Relaxed structures: WMoPd4

In WMoPd4, one W atom in 9 was replaced by Nb or Ta. All runs used one cell of 54 atoms, in which the atoms and the lattice relaxed.

Nb substituting for W in WMoPd4 (P4/mmm), 1 in 9, relaxed in r2SCAN:
{"group": "P4/mmm", "cell": {"a": 8.267, "c": 11.878}, "sites": [["Mo", "1d", 0.5, 0.5, 0.5], ["Mo", "4k", 0.1665, 0.1665, 0.5], ["Mo", "4o", 0.166, 0.5, 0.5], ["Nb", "1a", 0, 0, 0], ["Pd", "2g", 0, 0, 0.3374], ["Pd", "2h", 0.5, 0.5, 0.162], ["Pd", "8r", 0.1673, 0.1673, 0.1623], ["Pd", "8r", 0.3337, 0.3337, 0.3383], ["Pd", "8s", 0, 0.3331, 0.3379], ["Pd", "8t", 0.1672, 0.5, 0.1629], ["W", "4j", 0.333, 0.333, 0], ["W", "4l", 0, 0.3393, 0]]}

Nb substituting for W in WMoPd4 (P4/mmm), 1 in 9, relaxed in PBEsol:
{"group": "P4/mmm", "cell": {"a": 8.224, "c": 11.768}, "sites": [["Mo", "1d", 0.5, 0.5, 0.5], ["Mo", "4k", 0.1665, 0.1665, 0.5], ["Mo", "4o", 0.1661, 0.5, 0.5], ["Nb", "1a", 0, 0, 0], ["Pd", "2g", 0, 0, 0.3375], ["Pd", "2h", 0.5, 0.5, 0.1624], ["Pd", "8r", 0.1673, 0.1673, 0.1629], ["Pd", "8r", 0.3337, 0.3337, 0.3382], ["Pd", "8s", 0, 0.3331, 0.3378], ["Pd", "8t", 0.1672, 0.5, 0.1632], ["W", "4j", 0.333, 0.333, 0], ["W", "4l", 0, 0.3384, 0]]}

Ta substituting for W in WMoPd4 (P4/mmm), 1 in 9, relaxed in r2SCAN:
{"group": "P4/mmm", "cell": {"a": 8.269, "c": 11.874}, "sites": [["Mo", "1d", 0.5, 0.5, 0.5], ["Mo", "4k", 0.1666, 0.1666, 0.5], ["Mo", "4o", 0.166, 0.5, 0.5], ["Pd", "2g", 0, 0, 0.3376], ["Pd", "2h", 0.5, 0.5, 0.1622], ["Pd", "8r", 0.1669, 0.1669, 0.1618], ["Pd", "8r", 0.3336, 0.3336, 0.3383], ["Pd", "8s", 0, 0.333, 0.3378], ["Pd", "8t", 0.1673, 0.5, 0.163], ["Ta", "1a", 0, 0, 0], ["W", "4j", 0.3333, 0.3333, 0], ["W", "4l", 0, 0.34, 0]]}

Ta substituting for W in WMoPd4 (P4/mmm), 1 in 9, relaxed in PBEsol:
{"group": "P4/mmm", "cell": {"a": 8.227, "c": 11.763}, "sites": [["Mo", "1d", 0.5, 0.5, 0.5], ["Mo", "4k", 0.1666, 0.1666, 0.5], ["Mo", "4o", 0.1661, 0.5, 0.5], ["Pd", "2g", 0, 0, 0.3377], ["Pd", "2h", 0.5, 0.5, 0.1626], ["Pd", "8r", 0.167, 0.167, 0.1625], ["Pd", "8r", 0.3337, 0.3337, 0.3382], ["Pd", "8s", 0, 0.3331, 0.3378], ["Pd", "8t", 0.1672, 0.5, 0.1634], ["Ta", "1a", 0, 0, 0], ["W", "4j", 0.3333, 0.3333, 0], ["W", "4l", 0, 0.3392, 0]]}
